Relaxed structures: Zr4TaC5

Films of Zr4TaC5 with (110) faces were cut to different thicknesses. Each has the bulk's composition, and bare surfaces. Indices refer to the conventional cell of the ordered crystal (I4/mmm). On the cubic axes of the simpler crystal in which Zr and Ta aren't told apart, (110) is of the type {100}. The in-plane lattice was held at the bulk's, and all atoms relaxed.

The (110) surface of Zr4TaC5 (I4/mmm), 4.6 Å film, relaxed in PBEsol (Quantum ESPRESSO):
20
Lattice="4.6206 0 0 -2.3103 11.5374 0 0 0 15.3121" pbc="T T F"
C 0 0 6.545
C 2.31 2.212 6.525
Zr 0 2.274 6.531
C 0 4.598 6.546
C 2.31 6.94 6.546
C 0 9.326 6.525
Zr 2.31 9.264 6.531
Zr 2.31 4.599 6.556
Zr 0 6.939 6.556
Ta 2.31 0 6.684
Ta 0 0 8.628
C 2.31 0 8.767
C 0 2.212 8.787
Zr 2.31 2.274 8.781
Zr 0 4.599 8.756
C 2.31 4.598 8.766
C 0 6.94 8.766
Zr 2.31 6.939 8.756
Zr 0 9.264 8.781
C 2.31 9.326 8.787

The (110) surface of Zr4TaC5 (I4/mmm), 6.9 Å film, relaxed in PBEsol (Quantum ESPRESSO):
30
Lattice="4.6206 0 0 -2.3103 11.5374 0 0 0 17.6242" pbc="T T F"
C 2.31 2.207 6.481
C 0 4.602 6.47
C 2.31 6.936 6.47
C 0 9.331 6.481
C 0 0 6.58
Zr 0 2.267 6.563
Zr 2.31 4.602 6.564
Zr 0 6.936 6.564
Zr 2.31 9.271 6.563
Ta 2.31 0 6.739
Ta 0 0 8.812
C 2.31 0 8.812
C 0 2.24 8.812
Zr 2.31 2.314 8.812
Zr 0 4.606 8.812
C 2.31 4.607 8.812
C 0 6.931 8.812
Zr 2.31 6.932 8.812
Zr 0 9.223 8.812
C 2.31 9.297 8.812
Ta 2.31 0 10.885
C 0 0 11.044
C 2.31 2.207 11.143
Zr 0 2.267 11.062
Zr 2.31 4.602 11.06
Zr 0 6.936 11.06
C 0 9.331 11.143
Zr 2.31 9.271 11.062
C 0 4.602 11.154
C 2.31 6.936 11.154

The (110) surface of Zr4TaC5 (I4/mmm), 9.2 Å film, relaxed in PBEsol (Quantum ESPRESSO):
40
Lattice="4.6206 0 0 -2.3103 11.5374 0 0 0 19.9363" pbc="T T F"
C 2.31 2.192 6.492
C 0 4.597 6.451
Zr 2.31 4.6 6.544
Zr 0 6.937 6.544
C 2.31 6.941 6.451
C 0 9.345 6.492
C 0 0 6.619
Zr 0 2.255 6.568
Zr 2.31 9.283 6.568
Ta 2.31 0 6.76
C 2.31 0 8.83
C 0 2.239 8.795
Zr 2.31 2.321 8.843
Zr 0 4.614 8.81
C 2.31 4.605 8.78
C 0 6.932 8.78
Zr 2.31 6.924 8.81
Zr 0 9.216 8.843
C 2.31 9.298 8.795
Ta 0 0 8.867
C 0 0 11.107
Ta 2.31 0 11.069
C 2.31 2.239 11.141
Zr 0 2.321 11.093
Zr 2.31 4.614 11.126
Zr 0 6.924 11.126
Zr 2.31 9.216 11.093
C 0 9.298 11.141
C 0 4.605 11.156
C 2.31 6.932 11.156
Ta 0 0 13.177
C 2.31 0 13.317
C 0 2.192 13.444
Zr 2.31 2.255 13.368
Zr 0 4.6 13.392
Zr 2.31 6.937 13.392
Zr 0 9.283 13.368
C 2.31 9.345 13.444
C 2.31 4.597 13.486
C 0 6.941 13.486
